Monoclinic Pb3CdTe2Se2 from first principles

Pb3CdTe2Se2 was derived from Pb3CdTe4 (C2/m; itself made from PbTe by substitution) by making a 1 + 1 superlattice of Te and Se (100) planes ({111} on the underlying cubic axes).

VASP relaxed the cell in r2SCAN, with PBE PAW potentials (Se, Cd, Te, Pb_d), a 450 eV cutoff, Gaussian smearing of 0.02 eV. That geometry also served for the hybrid HSE06@PBE (GPAW). A copy was also relaxed with PBEsol (VASP).

Computing times, on virtual CPUs of a shared server
Method | k-points | One run
r2SCAN (VASP) | 6×6×3 | not given
r2SCAN (GPAW) | 6×6×3 | 14 min on 8 CPUs
PBEsol (VASP) | 6×6×3 | not given
GLLB-SC (GPAW) | 6×6×3 | 3.4 min on 2 CPUs
HSE06@PBE (GPAW) | 3×3×2 | 3.1 min on 2 CPUs
One run is the wall time to compute the 8-atom cell from scratch, at fixed geometry with those k-points, plus any analysis of its bands, orbitals and charges, which differs between methods.

Spin-orbit coupling is left out of the properties listed below, though the crystal holds Pb and Te.

The crystal is monoclinic (Cm). Its primitive cell in JSON:
{"lattice_angstrom": [[-4.4122, 0.0, 0.0], [2.2061, 1.26, -7.1864], [0.0, -7.672, 0.0221]], "species": ["Cd", "Se", "Se", "Te", "Te", "Pb", "Pb", "Pb"], "fractional": [[0.9906, 0.9812, 0.9955], [0.3843, 0.7687, 0.1099], [0.8775, 0.7549, 0.6438], [0.1224, 0.2448, 0.3594], [0.6154, 0.2308, 0.8862], [0.2557, 0.5115, 0.7553], [0.7606, 0.5212, 0.2496], [0.4935, 0.987, 0.5004]]}

Method | Band gap (eV) | Formation energy (eV/atom) | Volume per atom (Å³) | Harmonic-mean hole mass (m_e)
r2SCAN | 0.86 | −0.557 | 30.39 | 0.19
HSE06@PBE | 0.98 | n/a | n/a | n/a
PBEsol | 0.47 | −0.416 | 29.21 | 0.16

In r2SCAN the gap is indirect; the valence edge is mainly Se p, Te p and Pb s; the conduction edge is mainly Pb p and Cd s.

At 0 K, the machine-learned potential MACE-MPA-0 finds no imaginary vibration in a supercell of 16 atoms.